Monoclinic Cu2HgSnSTe2Se from first principles

Cu2HgSnSTe2Se was built from Cu2HgSiSSe3 (Cm) by replacing 66.7% of the Se by Te in an ordered pattern, then replacing Si by Sn.

The geometry is from r2SCAN (our DFT code, 500 eV cutoff) under symmetry constraints. Values from PBEsol (our DFT code), the machine-learned potential PET-OMat-S and the hybrid HSE06 (our DFT code) follow a separate relaxation.

Computing times, on virtual CPUs of a shared AMD EPYC server
Method | k-points | One run
r2SCAN (our DFT code) | 7×7×7 | 3.6 min on 1 CPU
PBEsol (our DFT code) | 7×7×7 | 2.8 min on 1 CPU
MS-PBEl (VASP) | 7×7×7 | not given
r2SCAN+rVV10 (our DFT code) | 7×7×7 | 2.7 min on 1 CPU
HSE06 (our DFT code) | 7×7×7 | 2.1 min on 12 CPUs
PET-OMat-S | n/a | under 1 s on 1 CPU
One run is the wall time to compute the 8-atom cell from scratch, at fixed geometry with those k-points, plus any analysis of its bands, orbitals and charges, which differs between methods.

The formation energy's elemental references include the S8 molecule. The density of states is a broadened average over interpolated bands, and can be 20% or more from the value at the Fermi level itself.

The crystal is monoclinic (Cm). Its primitive cell in POSCAR format:
Cu2HgSnSTe2Se
1.0
2.5253 -4.2537 3.4036
2.5253 4.2537 3.4036
-7.2382 0 0.1229
Sn S Cu Se Te Hg
1 1 2 1 2 1
Direct
0.9908 0.9908 0.4644
0.0981 0.0981 0.2086
0.7739 0.2437 0.0168
0.2437 0.7739 0.0168
0.6118 0.6118 0.1971
0.8903 0.3838 0.7711
0.3838 0.8903 0.7711
0.4842 0.4842 0.4665

Property | Method and value
Formation energy (eV/atom) | r2SCAN gives −0.251, PBEsol gives −0.180, PET-OMat-S gives −0.200, HSE06 gives −0.310
Volume per atom (Å³) | r2SCAN gives 26.53, PBEsol gives 25.84, PET-OMat-S gives 27.28, HSE06 gives 26.75
Bulk modulus (GPa) | PBEsol gives 58, PET-OMat-S gives 49
Density of states at E_F (states/eV per atom) | r2SCAN gives 0.08, PBEsol gives 0.11
Shear modulus (GPa) | PBEsol gives 20, PET-OMat-S gives 19
Debye temperature from elasticity (K) | PBEsol gives 198, PET-OMat-S gives 192

It has no band gap in r2SCAN, and the states at the Fermi level are mainly Te p and Cu d.

At 0 K, r2SCAN finds no imaginary vibration at the zone centre.